Relaxed structures: CdZn4Te5

In CdZn4Te5, every Cd atom was replaced by Sn or Hg. Each began in the structure of CdZn4Te5, and the atoms and the lattice relaxed within its symmetry.

CdZn4Te5 (P3m1), relaxed in SOGGA (VASP):
{"group": "P3m1", "cell": {"a": 4.316, "c": 35.68}, "sites": [["Cd", "1a", 0, 0, 0.0002], ["Cd", "1a", 0, 0, 0.2074], ["Te", "1a", 0, 0, 0.0781], ["Te", "1a", 0, 0, 0.2853], ["Te", "1a", 0, 0, 0.4804], ["Te", "1a", 0, 0, 0.6756], ["Te", "1a", 0, 0, 0.8707], ["Te", "1b", "1/3", "2/3", 0.175], ["Te", "1b", "1/3", "2/3", 0.3828], ["Te", "1b", "1/3", "2/3", 0.578], ["Te", "1b", "1/3", "2/3", 0.7731], ["Te", "1b", "1/3", "2/3", 0.9678], ["Zn", "1a", 0, 0, 0.4068], ["Zn", "1a", 0, 0, 0.602], ["Zn", "1a", 0, 0, 0.7972], ["Zn", "1b", "1/3", "2/3", 0.1017], ["Zn", "1b", "1/3", "2/3", 0.3093], ["Zn", "1b", "1/3", "2/3", 0.5045], ["Zn", "1b", "1/3", "2/3", 0.6996], ["Zn", "1b", "1/3", "2/3", 0.8945]]}

CdZn4Te5 (P3m1), relaxed in LDA (CP2K):
{"group": "P3m1", "cell": {"a": 4.302, "c": 35.599}, "sites": [["Cd", "1a", 0, 0, 0.0002], ["Cd", "1a", 0, 0, 0.2073], ["Te", "1a", 0, 0, 0.0781], ["Te", "1a", 0, 0, 0.2853], ["Te", "1a", 0, 0, 0.4804], ["Te", "1a", 0, 0, 0.6756], ["Te", "1a", 0, 0, 0.8708], ["Te", "1b", "1/3", "2/3", 0.1749], ["Te", "1b", "1/3", "2/3", 0.3827], ["Te", "1b", "1/3", "2/3", 0.578], ["Te", "1b", "1/3", "2/3", 0.7732], ["Te", "1b", "1/3", "2/3", 0.9678], ["Zn", "1a", 0, 0, 0.4069], ["Zn", "1a", 0, 0, 0.6021], ["Zn", "1a", 0, 0, 0.7973], ["Zn", "1b", "1/3", "2/3", 0.1017], ["Zn", "1b", "1/3", "2/3", 0.3092], ["Zn", "1b", "1/3", "2/3", 0.5045], ["Zn", "1b", "1/3", "2/3", 0.6997], ["Zn", "1b", "1/3", "2/3", 0.8946]]}

SnZn4Te5 (P3m1), unstable to distortion according to a learned potential, relaxed in PBEsol (our DFT code):
{"group": "P3m1", "cell": {"a": 4.277, "c": 38.472}, "sites": [["Sn", "1a", 0, 0, 0.2145], ["Sn", "1a", 0, 0, 0.9906], ["Te", "1a", 0, 0, 0.0796], ["Te", "1a", 0, 0, 0.3044], ["Te", "1a", 0, 0, 0.489], ["Te", "1a", 0, 0, 0.6723], ["Te", "1a", 0, 0, 0.8557], ["Te", "1b", "1/3", "2/3", 0.1715], ["Te", "1b", "1/3", "2/3", 0.3973], ["Te", "1b", "1/3", "2/3", 0.5807], ["Te", "1b", "1/3", "2/3", 0.7639], ["Te", "1b", "1/3", "2/3", 0.9471], ["Zn", "1a", 0, 0, 0.42], ["Zn", "1a", 0, 0, 0.6033], ["Zn", "1a", 0, 0, 0.7866], ["Zn", "1b", "1/3", "2/3", 0.1012], ["Zn", "1b", "1/3", "2/3", 0.3281], ["Zn", "1b", "1/3", "2/3", 0.5117], ["Zn", "1b", "1/3", "2/3", 0.6949], ["Zn", "1b", "1/3", "2/3", 0.8778]]}

SnZn4Te5 (P3m1), unstable to distortion according to a learned potential, relaxed in r2SCAN+rVV10 (our DFT code):
{"group": "P3m1", "cell": {"a": 4.285, "c": 38.714}, "sites": [["Sn", "1a", 0, 0, 0.2144], ["Sn", "1a", 0, 0, 0.9899], ["Te", "1a", 0, 0, 0.0796], ["Te", "1a", 0, 0, 0.3052], ["Te", "1a", 0, 0, 0.4895], ["Te", "1a", 0, 0, 0.6723], ["Te", "1a", 0, 0, 0.8552], ["Te", "1b", "1/3", "2/3", 0.1714], ["Te", "1b", "1/3", "2/3", 0.398], ["Te", "1b", "1/3", "2/3", 0.5809], ["Te", "1b", "1/3", "2/3", 0.7637], ["Te", "1b", "1/3", "2/3", 0.9463], ["Zn", "1a", 0, 0, 0.4205], ["Zn", "1a", 0, 0, 0.6033], ["Zn", "1a", 0, 0, 0.7861], ["Zn", "1b", "1/3", "2/3", 0.1011], ["Zn", "1b", "1/3", "2/3", 0.3289], ["Zn", "1b", "1/3", "2/3", 0.5119], ["Zn", "1b", "1/3", "2/3", 0.6947], ["Zn", "1b", "1/3", "2/3", 0.8772]]}

SnZn4Te5 (P3m1), unstable to distortion according to a learned potential, relaxed in LDA (CP2K):
{"group": "P3m1", "cell": {"a": 4.245, "c": 38.234}, "sites": [["Sn", "1a", 0, 0, 0.2146], ["Sn", "1a", 0, 0, 0.9906], ["Te", "1a", 0, 0, 0.0797], ["Te", "1a", 0, 0, 0.3044], ["Te", "1a", 0, 0, 0.4889], ["Te", "1a", 0, 0, 0.6722], ["Te", "1a", 0, 0, 0.8556], ["Te", "1b", "1/3", "2/3", 0.1717], ["Te", "1b", "1/3", "2/3", 0.3972], ["Te", "1b", "1/3", "2/3", 0.5806], ["Te", "1b", "1/3", "2/3", 0.7638], ["Te", "1b", "1/3", "2/3", 0.9471], ["Zn", "1a", 0, 0, 0.42], ["Zn", "1a", 0, 0, 0.6033], ["Zn", "1a", 0, 0, 0.7865], ["Zn", "1b", "1/3", "2/3", 0.1012], ["Zn", "1b", "1/3", "2/3", 0.3282], ["Zn", "1b", "1/3", "2/3", 0.5117], ["Zn", "1b", "1/3", "2/3", 0.695], ["Zn", "1b", "1/3", "2/3", 0.8778]]}

HgZn4Te5 (P3m1), relaxed in PBEsol (our DFT code):
{"group": "P3m1", "cell": {"a": 4.337, "c": 35.805}, "sites": [["Hg", "1a", 0, 0, 0.0006], ["Hg", "1a", 0, 0, 0.2078], ["Te", "1a", 0, 0, 0.0782], ["Te", "1a", 0, 0, 0.2853], ["Te", "1a", 0, 0, 0.4803], ["Te", "1a", 0, 0, 0.6755], ["Te", "1a", 0, 0, 0.8708], ["Te", "1b", "1/3", "2/3", 0.175], ["Te", "1b", "1/3", "2/3", 0.3827], ["Te", "1b", "1/3", "2/3", 0.5779], ["Te", "1b", "1/3", "2/3", 0.7731], ["Te", "1b", "1/3", "2/3", 0.9678], ["Zn", "1a", 0, 0, 0.4068], ["Zn", "1a", 0, 0, 0.602], ["Zn", "1a", 0, 0, 0.7972], ["Zn", "1b", "1/3", "2/3", 0.1016], ["Zn", "1b", "1/3", "2/3", 0.309], ["Zn", "1b", "1/3", "2/3", 0.5044], ["Zn", "1b", "1/3", "2/3", 0.6996], ["Zn", "1b", "1/3", "2/3", 0.8945]]}

HgZn4Te5 (P3m1), relaxed in SOGGA (VASP):
{"group": "P3m1", "cell": {"a": 4.321, "c": 35.66}, "sites": [["Hg", "1a", 0, 0, 0.0006], ["Hg", "1a", 0, 0, 0.2079], ["Te", "1a", 0, 0, 0.0782], ["Te", "1a", 0, 0, 0.2854], ["Te", "1a", 0, 0, 0.4804], ["Te", "1a", 0, 0, 0.6755], ["Te", "1a", 0, 0, 0.8707], ["Te", "1b", "1/3", "2/3", 0.1749], ["Te", "1b", "1/3", "2/3", 0.3827], ["Te", "1b", "1/3", "2/3", 0.5779], ["Te", "1b", "1/3", "2/3", 0.7731], ["Te", "1b", "1/3", "2/3", 0.9678], ["Zn", "1a", 0, 0, 0.4068], ["Zn", "1a", 0, 0, 0.6019], ["Zn", "1a", 0, 0, 0.7971], ["Zn", "1b", "1/3", "2/3", 0.1015], ["Zn", "1b", "1/3", "2/3", 0.3091], ["Zn", "1b", "1/3", "2/3", 0.5044], ["Zn", "1b", "1/3", "2/3", 0.6996], ["Zn", "1b", "1/3", "2/3", 0.8945]]}

HgZn4Te5 (P3m1), relaxed in r2SCAN+rVV10 (our DFT code):
{"group": "P3m1", "cell": {"a": 4.344, "c": 35.958}, "sites": [["Hg", "1a", 0, 0, 0.0008], ["Hg", "1a", 0, 0, 0.208], ["Te", "1a", 0, 0, 0.0782], ["Te", "1a", 0, 0, 0.2854], ["Te", "1a", 0, 0, 0.4803], ["Te", "1a", 0, 0, 0.6754], ["Te", "1a", 0, 0, 0.8706], ["Te", "1b", "1/3", "2/3", 0.1748], ["Te", "1b", "1/3", "2/3", 0.3826], ["Te", "1b", "1/3", "2/3", 0.5778], ["Te", "1b", "1/3", "2/3", 0.773], ["Te", "1b", "1/3", "2/3", 0.9676], ["Zn", "1a", 0, 0, 0.4069], ["Zn", "1a", 0, 0, 0.6021], ["Zn", "1a", 0, 0, 0.7972], ["Zn", "1b", "1/3", "2/3", 0.1016], ["Zn", "1b", "1/3", "2/3", 0.3091], ["Zn", "1b", "1/3", "2/3", 0.5045], ["Zn", "1b", "1/3", "2/3", 0.6996], ["Zn", "1b", "1/3", "2/3", 0.8945]]}

HgZn4Te5 (P3m1), relaxed in LDA (CP2K):
{"group": "P3m1", "cell": {"a": 4.308, "c": 35.603}, "sites": [["Hg", "1a", 0, 0, 0.0005], ["Hg", "1a", 0, 0, 0.2079], ["Te", "1a", 0, 0, 0.0782], ["Te", "1a", 0, 0, 0.2856], ["Te", "1a", 0, 0, 0.4804], ["Te", "1a", 0, 0, 0.6755], ["Te", "1a", 0, 0, 0.8706], ["Te", "1b", "1/3", "2/3", 0.1748], ["Te", "1b", "1/3", "2/3", 0.3828], ["Te", "1b", "1/3", "2/3", 0.578], ["Te", "1b", "1/3", "2/3", 0.773], ["Te", "1b", "1/3", "2/3", 0.9675], ["Zn", "1a", 0, 0, 0.407], ["Zn", "1a", 0, 0, 0.602], ["Zn", "1a", 0, 0, 0.7971], ["Zn", "1b", "1/3", "2/3", 0.1015], ["Zn", "1b", "1/3", "2/3", 0.3093], ["Zn", "1b", "1/3", "2/3", 0.5045], ["Zn", "1b", "1/3", "2/3", 0.6996], ["Zn", "1b", "1/3", "2/3", 0.8943]]}
